Relaxed structures: Mg4SnGe

In Mg4SnGe, one Ge atom in 4 was replaced by N or Sb. All runs used one cell of 24 atoms, in which the atoms and the lattice relaxed.

N substituting for Ge in Mg4SnGe (P4/mmm), 1 in 4, relaxed in PBEsol (VASP):
{"group": "Fmm2", "cell": {"a": 12.982, "b": 13.028, "c": 13.158}, "sites": [["Ge", "4a", 0, 0, 0.5018], ["Ge", "8d", 0.2485, 0, 0.7527], ["Mg", "16e", 0.1122, 0.1094, 0.881], ["Mg", "16e", 0.1237, 0.1205, 0.6278], ["Mg", "16e", 0.1267, 0.1197, 0.3779], ["Mg", "16e", 0.1313, 0.1227, 0.1344], ["N", "4a", 0, 0, 0.9167], ["Sn", "8b", 0.25, 0.25, 0.4998], ["Sn", "8c", 0, 0.2469, 0.2523]]}

Sb substituting for Ge in Mg4SnGe (P4/mmm), 1 in 4, relaxed in PBEsol (VASP):
{"group": "I4/mmm", "cell": {"a": 9.373, "c": 13.116}, "sites": [["Ge", "2b", 0, 0, 0.5], ["Ge", "4c", 0, 0.5, 0], ["Mg", "16n", 0, 0.2469, 0.3809], ["Mg", "16n", 0, 0.2641, 0.1251], ["Sb", "2a", 0, 0, 0], ["Sn", "8f", 0.25, 0.25, 0.25]]}
